Relaxed structures: Sc3Pd2Ni

In Sc3Pd2Ni, every Ni atom was replaced by Ru, Pt or Au. Each began in the structure of Sc3Pd2Ni, and the atoms and the lattice relaxed within its symmetry.

Sc3Pd2Ni (P4/mmm), relaxed in PBEsol (our DFT code):
{"group": "P4/mmm", "cell": {"a": 3.204, "c": 9.762}, "sites": [["Ni", "1d", 0.5, 0.5, 0.5], ["Pd", "2h", 0.5, 0.5, 0.17], ["Sc", "1a", 0, 0, 0], ["Sc", "2g", 0, 0, 0.3428]]}

Sc3Pd2Ni (P4/mmm), relaxed in mBEEF (VASP):
{"group": "P4/mmm", "cell": {"a": 3.243, "c": 9.836}, "sites": [["Ni", "1d", 0.5, 0.5, 0.5], ["Pd", "2h", 0.5, 0.5, 0.1704], ["Sc", "1a", 0, 0, 0], ["Sc", "2g", 0, 0, 0.3416]]}

Sc3Pd2Ni (P4/mmm), relaxed in r2SCAN+rVV10 (our DFT code):
{"group": "P4/mmm", "cell": {"a": 3.219, "c": 9.803}, "sites": [["Ni", "1d", 0.5, 0.5, 0.5], ["Pd", "2h", 0.5, 0.5, 0.1701], ["Sc", "1a", 0, 0, 0], ["Sc", "2g", 0, 0, 0.3427]]}

Sc3Pd2Ni (P4/mmm), relaxed in HSE06 (our DFT code):
{"group": "P4/mmm", "cell": {"a": 3.246, "c": 9.826}, "sites": [["Ni", "1d", 0.5, 0.5, 0.5], ["Pd", "2h", 0.5, 0.5, 0.1701], ["Sc", "1a", 0, 0, 0], ["Sc", "2g", 0, 0, 0.3421]]}

Sc3Pd2Ru (P4/mmm), relaxed in PBEsol (our DFT code):
{"group": "P4/mmm", "cell": {"a": 3.231, "c": 9.69}, "sites": [["Pd", "2h", 0.5, 0.5, 0.1663], ["Ru", "1d", 0.5, 0.5, 0.5], ["Sc", "1a", 0, 0, 0], ["Sc", "2g", 0, 0, 0.343]]}

Sc3Pd2Ru (P4/mmm), relaxed in r2SCAN+rVV10 (our DFT code):
{"group": "P4/mmm", "cell": {"a": 3.25, "c": 9.712}, "sites": [["Pd", "2h", 0.5, 0.5, 0.166], ["Ru", "1d", 0.5, 0.5, 0.5], ["Sc", "1a", 0, 0, 0], ["Sc", "2g", 0, 0, 0.343]]}

Sc3Pd2Ru (P4/mmm), relaxed in HSE06 (our DFT code):
{"group": "P4/mmm", "cell": {"a": 3.297, "c": 9.562}, "sites": [["Pd", "2h", 0.5, 0.5, 0.1641], ["Ru", "1d", 0.5, 0.5, 0.5], ["Sc", "1a", 0, 0, 0], ["Sc", "2g", 0, 0, 0.343]]}

Sc3Pd2Pt (P4/mmm), relaxed in PBEsol (our DFT code):
{"group": "P4/mmm", "cell": {"a": 3.251, "c": 9.868}, "sites": [["Pd", "2h", 0.5, 0.5, 0.1672], ["Pt", "1d", 0.5, 0.5, 0.5], ["Sc", "1a", 0, 0, 0], ["Sc", "2g", 0, 0, 0.3352]]}

Sc3Pd2Pt (P4/mmm), relaxed in r2SCAN+rVV10 (our DFT code):
{"group": "P4/mmm", "cell": {"a": 3.267, "c": 9.901}, "sites": [["Pd", "2h", 0.5, 0.5, 0.1674], ["Pt", "1d", 0.5, 0.5, 0.5], ["Sc", "1a", 0, 0, 0], ["Sc", "2g", 0, 0, 0.3353]]}

Sc3Pd2Pt (P4/mmm), relaxed in HSE06 (our DFT code):
{"group": "P4/mmm", "cell": {"a": 3.296, "c": 9.9}, "sites": [["Pd", "2h", 0.5, 0.5, 0.1669], ["Pt", "1d", 0.5, 0.5, 0.5], ["Sc", "1a", 0, 0, 0], ["Sc", "2g", 0, 0, 0.3365]]}

Sc3Pd2Au (P4/mmm), relaxed in PBEsol (our DFT code):
{"group": "P4/mmm", "cell": {"a": 3.289, "c": 9.942}, "sites": [["Au", "1d", 0.5, 0.5, 0.5], ["Pd", "2h", 0.5, 0.5, 0.1626], ["Sc", "1a", 0, 0, 0], ["Sc", "2g", 0, 0, 0.3272]]}

Sc3Pd2Au (P4/mmm), relaxed in mBEEF (VASP):
{"group": "P4/mmm", "cell": {"a": 3.319, "c": 10.023}, "sites": [["Au", "1d", 0.5, 0.5, 0.5], ["Pd", "2h", 0.5, 0.5, 0.1632], ["Sc", "1a", 0, 0, 0], ["Sc", "2g", 0, 0, 0.3282]]}

Sc3Pd2Au (P4/mmm), relaxed in r2SCAN+rVV10 (our DFT code):
{"group": "P4/mmm", "cell": {"a": 3.303, "c": 9.987}, "sites": [["Au", "1d", 0.5, 0.5, 0.5], ["Pd", "2h", 0.5, 0.5, 0.1628], ["Sc", "1a", 0, 0, 0], ["Sc", "2g", 0, 0, 0.3276]]}

Sc3Pd2Au (P4/mmm), relaxed in HSE06 (our DFT code):
{"group": "P4/mmm", "cell": {"a": 3.353, "c": 9.88}, "sites": [["Au", "1d", 0.5, 0.5, 0.5], ["Pd", "2h", 0.5, 0.5, 0.1634], ["Sc", "1a", 0, 0, 0], ["Sc", "2g", 0, 0, 0.3283]]}

Sc3Pd2Au (P4/mmm), held on the lattice of Sc3Pd2Ni, relaxed in r2SCAN (our DFT code):
{"group": "P4/mmm", "cell": {"a": 3.231, "c": 9.837}, "sites": [["Au", "1d", 0.5, 0.5, 0.5], ["Pd", "2h", 0.5, 0.5, 0.1627], ["Sc", "1a", 0, 0, 0], ["Sc", "2g", 0, 0, 0.3272]]}

Sc3Pd2Au (P4/mmm), held on the lattice of Sc3Pd2Ni, relaxed in PBEsol (our DFT code):
{"group": "P4/mmm", "cell": {"a": 3.204, "c": 9.762}, "sites": [["Au", "1d", 0.5, 0.5, 0.5], ["Pd", "2h", 0.5, 0.5, 0.1625], ["Sc", "1a", 0, 0, 0], ["Sc", "2g", 0, 0, 0.3269]]}

Sc3Pd2Au (P4/mmm), held on the lattice of Sc3Pd2Ni, relaxed in r2SCAN+rVV10 (our DFT code):
{"group": "P4/mmm", "cell": {"a": 3.219, "c": 9.802}, "sites": [["Au", "1d", 0.5, 0.5, 0.5], ["Pd", "2h", 0.5, 0.5, 0.1628], ["Sc", "1a", 0, 0, 0], ["Sc", "2g", 0, 0, 0.3272]]}

Sc3Pd2Au (P4/mmm), held on the lattice of Sc3Pd2Ni, relaxed in HSE06 (our DFT code):
{"group": "P4/mmm", "cell": {"a": 3.245, "c": 9.832}, "sites": [["Au", "1d", 0.5, 0.5, 0.5], ["Pd", "2h", 0.5, 0.5, 0.1625], ["Sc", "1a", 0, 0, 0], ["Sc", "2g", 0, 0, 0.3254]]}
